Relaxed structures: MoSiC2

In MoSiC2, one Si atom in 7 was replaced by Al, Ga or In. All runs used one cell of 28 atoms, in which the atoms and the lattice relaxed.

Al substituting for Si in MoSiC2 (R3m), 1 in 7, relaxed in PBEsol (VASP):
{"group": "R3", "cell": {"a": 8.265, "c": 16.477}, "sites": [["Al", "3a", 0, 0, 0.5583], ["C", "3a", 0, 0, 0.43], ["C", "3a", 0, 0, 0.9209], ["C", "9b", 0.0369, 0.2341, 0.1034], ["C", "9b", 0.0507, 0.2529, 0.5918], ["C", "9b", 0.1322, 0.7205, 0.4387], ["C", "9b", 0.1414, 0.7103, 0.9218], ["Mo", "3a", 0, 0, 0.0507], ["Mo", "9b", 0.0453, 0.2182, 0.7139], ["Mo", "9b", 0.1474, 0.7253, 0.0502], ["Si", "9b", 0.0438, 0.2357, 0.2213], ["Si", "9b", 0.1417, 0.7123, 0.5556]]}

Al substituting for Si in MoSiC2 (R3m), 1 in 7, relaxed in r2SCAN (VASP):
{"group": "R3", "cell": {"a": 8.309, "c": 16.487}, "sites": [["Al", "3a", 0, 0, 0.012], ["C", "3a", 0, 0, 0.1416], ["C", "3a", 0, 0, 0.6513], ["C", "9b", 0.0434, 0.8079, 0.3165], ["C", "9b", 0.0538, 0.7981, 0.7991], ["C", "9b", 0.1305, 0.4134, 0.6473], ["C", "9b", 0.1372, 0.4331, 0.1347], ["Mo", "3a", 0, 0, 0.5201], ["Mo", "9b", 0.0595, 0.8145, 0.1867], ["Mo", "9b", 0.1645, 0.454, 0.5249], ["Si", "9b", 0.0458, 0.8082, 0.6824], ["Si", "9b", 0.1411, 0.4313, 0.0168]]}

Ga substituting for Si in MoSiC2 (R3m), 1 in 7, relaxed in PBEsol (VASP):
{"group": "R3", "cell": {"a": 8.266, "c": 16.508}, "sites": [["C", "3a", 0, 0, 0.2065], ["C", "3a", 0, 0, 0.7154], ["C", "9b", 0.0369, 0.234, 0.3891], ["C", "9b", 0.0511, 0.2554, 0.878], ["C", "9b", 0.1314, 0.7208, 0.7243], ["C", "9b", 0.141, 0.7099, 0.2072], ["Ga", "3a", 0, 0, 0.847], ["Mo", "3a", 0, 0, 0.3365], ["Mo", "9b", 0.0453, 0.2184, 0.9999], ["Mo", "9b", 0.1483, 0.7256, 0.3355], ["Si", "9b", 0.0434, 0.2349, 0.5067], ["Si", "9b", 0.1417, 0.7117, 0.8409]]}

Ga substituting for Si in MoSiC2 (R3m), 1 in 7, relaxed in r2SCAN (VASP):
{"group": "R3", "cell": {"a": 8.315, "c": 16.513}, "sites": [["C", "3a", 0, 0, 0.2056], ["C", "3a", 0, 0, 0.714], ["C", "9b", 0.0372, 0.2335, 0.3891], ["C", "9b", 0.0512, 0.2568, 0.8773], ["C", "9b", 0.1316, 0.7222, 0.7246], ["C", "9b", 0.1408, 0.7096, 0.207], ["Ga", "3a", 0, 0, 0.8484], ["Mo", "3a", 0, 0, 0.3371], ["Mo", "9b", 0.0446, 0.2128, 0.9993], ["Mo", "9b", 0.1482, 0.7264, 0.3368], ["Si", "9b", 0.0427, 0.2343, 0.5066], ["Si", "9b", 0.1414, 0.7117, 0.8409]]}

In substituting for Si in MoSiC2 (R3m), 1 in 7, relaxed in PBEsol (VASP):
{"group": "R3", "cell": {"a": 8.325, "c": 16.549}, "sites": [["C", "3a", 0, 0, 0.2059], ["C", "3a", 0, 0, 0.7058], ["C", "9b", 0.0369, 0.2331, 0.3903], ["C", "9b", 0.0555, 0.2729, 0.8818], ["C", "9b", 0.1327, 0.7239, 0.7242], ["C", "9b", 0.1383, 0.7063, 0.2073], ["In", "3a", 0, 0, 0.8426], ["Mo", "3a", 0, 0, 0.3367], ["Mo", "9b", 0.0476, 0.2195, 0.0008], ["Mo", "9b", 0.145, 0.7274, 0.3348], ["Si", "9b", 0.0392, 0.2312, 0.5068], ["Si", "9b", 0.1421, 0.709, 0.8404]]}

In substituting for Si in MoSiC2 (R3m), 1 in 7, relaxed in r2SCAN (VASP):
{"group": "R3", "cell": {"a": 8.372, "c": 16.56}, "sites": [["C", "3a", 0, 0, 0.205], ["C", "3a", 0, 0, 0.7055], ["C", "9b", 0.0379, 0.233, 0.3904], ["C", "9b", 0.0555, 0.2741, 0.8812], ["C", "9b", 0.1324, 0.7234, 0.7245], ["C", "9b", 0.1381, 0.7062, 0.207], ["In", "3a", 0, 0, 0.8432], ["Mo", "3a", 0, 0, 0.3373], ["Mo", "9b", 0.0461, 0.2152, 0.0001], ["Mo", "9b", 0.1449, 0.7274, 0.3359], ["Si", "9b", 0.0385, 0.2307, 0.5068], ["Si", "9b", 0.1422, 0.7092, 0.8405]]}
